Relaxed structures: MgZrAuZn

In MgZrAuZn, every Zr atom was replaced by Ti or Hf. Each began in the structure of MgZrAuZn, and the atoms and the lattice relaxed within its symmetry.

MgZrAuZn (F-43m), relaxed in MS2 (GPAW):
{"group": "F-43m", "cell": {"a": 6.585}, "sites": [["Au", "4d", 0.25, 0.25, 0.75], ["Mg", "4a", 0, 0, 0], ["Zn", "4c", 0.25, 0.25, 0.25], ["Zr", "4b", 0, 0, 0.5]]}

MgZrAuZn (F-43m), relaxed in LDA (SIESTA):
{"group": "F-43m", "cell": {"a": 6.489}, "sites": [["Au", "4d", 0.25, 0.25, 0.75], ["Mg", "4a", 0, 0, 0], ["Zn", "4c", 0.25, 0.25, 0.25], ["Zr", "4b", 0, 0, 0.5]]}

MgTiAuZn (F-43m), relaxed in PBEsol (VASP):
{"group": "F-43m", "cell": {"a": 6.376}, "sites": [["Au", "4d", 0.25, 0.25, 0.75], ["Mg", "4a", 0, 0, 0], ["Ti", "4b", 0, 0, 0.5], ["Zn", "4c", 0.25, 0.25, 0.25]]}

MgTiAuZn (F-43m), relaxed in PBEsol+SOC (our DFT code):
{"group": "F-43m", "cell": {"a": 6.368}, "sites": [["Au", "4d", 0.25, 0.25, 0.75], ["Mg", "4a", 0, 0, 0], ["Ti", "4b", 0, 0, 0.5], ["Zn", "4c", 0.25, 0.25, 0.25]]}

MgTiAuZn (F-43m), relaxed in MS-PBEl (VASP):
{"group": "F-43m", "cell": {"a": 6.423}, "sites": [["Au", "4d", 0.25, 0.25, 0.75], ["Mg", "4a", 0, 0, 0], ["Ti", "4b", 0, 0, 0.5], ["Zn", "4c", 0.25, 0.25, 0.25]]}

MgTiAuZn (F-43m), relaxed in MS2 (GPAW):
{"group": "F-43m", "cell": {"a": 6.389}, "sites": [["Au", "4d", 0.25, 0.25, 0.75], ["Mg", "4a", 0, 0, 0], ["Ti", "4b", 0, 0, 0.5], ["Zn", "4c", 0.25, 0.25, 0.25]]}

MgTiAuZn (F-43m), relaxed in HSE06 (our DFT code):
{"group": "F-43m", "cell": {"a": 6.427}, "sites": [["Au", "4d", 0.25, 0.25, 0.75], ["Mg", "4a", 0, 0, 0], ["Ti", "4b", 0, 0, 0.5], ["Zn", "4c", 0.25, 0.25, 0.25]]}

MgTiAuZn (F-43m), relaxed in LDA (SIESTA):
{"group": "F-43m", "cell": {"a": 6.291}, "sites": [["Au", "4d", 0.25, 0.25, 0.75], ["Mg", "4a", 0, 0, 0], ["Ti", "4b", 0, 0, 0.5], ["Zn", "4c", 0.25, 0.25, 0.25]]}

MgHfAuZn (F-43m), relaxed in PBEsol (VASP):
{"group": "F-43m", "cell": {"a": 6.531}, "sites": [["Au", "4d", 0.25, 0.25, 0.75], ["Hf", "4b", 0, 0, 0.5], ["Mg", "4a", 0, 0, 0], ["Zn", "4c", 0.25, 0.25, 0.25]]}

MgHfAuZn (F-43m), relaxed in PBEsol+SOC (our DFT code):
{"group": "F-43m", "cell": {"a": 6.528}, "sites": [["Au", "4d", 0.25, 0.25, 0.75], ["Hf", "4b", 0, 0, 0.5], ["Mg", "4a", 0, 0, 0], ["Zn", "4c", 0.25, 0.25, 0.25]]}

MgHfAuZn (F-43m), relaxed in MS-PBEl (VASP):
{"group": "F-43m", "cell": {"a": 6.566}, "sites": [["Au", "4d", 0.25, 0.25, 0.75], ["Hf", "4b", 0, 0, 0.5], ["Mg", "4a", 0, 0, 0], ["Zn", "4c", 0.25, 0.25, 0.25]]}

MgHfAuZn (F-43m), relaxed in MS2 (GPAW):
{"group": "F-43m", "cell": {"a": 6.538}, "sites": [["Au", "4d", 0.25, 0.25, 0.75], ["Hf", "4b", 0, 0, 0.5], ["Mg", "4a", 0, 0, 0], ["Zn", "4c", 0.25, 0.25, 0.25]]}

MgHfAuZn (F-43m), relaxed in HSE06 (our DFT code):
{"group": "F-43m", "cell": {"a": 6.605}, "sites": [["Au", "4d", 0.25, 0.25, 0.75], ["Hf", "4b", 0, 0, 0.5], ["Mg", "4a", 0, 0, 0], ["Zn", "4c", 0.25, 0.25, 0.25]]}

MgHfAuZn (F-43m), relaxed in LDA (SIESTA):
{"group": "F-43m", "cell": {"a": 6.439}, "sites": [["Au", "4d", 0.25, 0.25, 0.75], ["Hf", "4b", 0, 0, 0.5], ["Mg", "4a", 0, 0, 0], ["Zn", "4c", 0.25, 0.25, 0.25]]}

MgTiAuZn (F-43m), held on the lattice of MgZrAuZn, relaxed in r2SCAN (our DFT code):
{"group": "F-43m", "cell": {"a": 6.616}, "sites": [["Au", "4d", 0.25, 0.25, 0.75], ["Mg", "4a", 0, 0, 0], ["Ti", "4b", 0, 0, 0.5], ["Zn", "4c", 0.25, 0.25, 0.25]]}

MgTiAuZn (F-43m), held on the lattice of MgZrAuZn, relaxed in PBEsol (VASP):
{"group": "F-43m", "cell": {"a": 6.572}, "sites": [["Au", "4d", 0.25, 0.25, 0.75], ["Mg", "4a", 0, 0, 0], ["Ti", "4b", 0, 0, 0.5], ["Zn", "4c", 0.25, 0.25, 0.25]]}

MgTiAuZn (F-43m), held on the lattice of MgZrAuZn, relaxed in PBEsol+SOC (our DFT code):
{"group": "F-43m", "cell": {"a": 6.564}, "sites": [["Au", "4d", 0.25, 0.25, 0.75], ["Mg", "4a", 0, 0, 0], ["Ti", "4b", 0, 0, 0.5], ["Zn", "4c", 0.25, 0.25, 0.25]]}

MgTiAuZn (F-43m), held on the lattice of MgZrAuZn, relaxed in MS-PBEl (VASP):
{"group": "F-43m", "cell": {"a": 6.613}, "sites": [["Au", "4d", 0.25, 0.25, 0.75], ["Mg", "4a", 0, 0, 0], ["Ti", "4b", 0, 0, 0.5], ["Zn", "4c", 0.25, 0.25, 0.25]]}

MgTiAuZn (F-43m), held on the lattice of MgZrAuZn, relaxed in MS2 (GPAW):
{"group": "F-43m", "cell": {"a": 6.585}, "sites": [["Au", "4d", 0.25, 0.25, 0.75], ["Mg", "4a", 0, 0, 0], ["Ti", "4b", 0, 0, 0.5], ["Zn", "4c", 0.25, 0.25, 0.25]]}

MgTiAuZn (F-43m), held on the lattice of MgZrAuZn, relaxed in HSE06 (our DFT code):
{"group": "F-43m", "cell": {"a": 6.631}, "sites": [["Au", "4d", 0.25, 0.25, 0.75], ["Mg", "4a", 0, 0, 0], ["Ti", "4b", 0, 0, 0.5], ["Zn", "4c", 0.25, 0.25, 0.25]]}

MgTiAuZn (F-43m), held on the lattice of MgZrAuZn, relaxed in LDA (SIESTA):
{"group": "F-43m", "cell": {"a": 6.489}, "sites": [["Au", "4d", 0.25, 0.25, 0.75], ["Mg", "4a", 0, 0, 0], ["Ti", "4b", 0, 0, 0.5], ["Zn", "4c", 0.25, 0.25, 0.25]]}
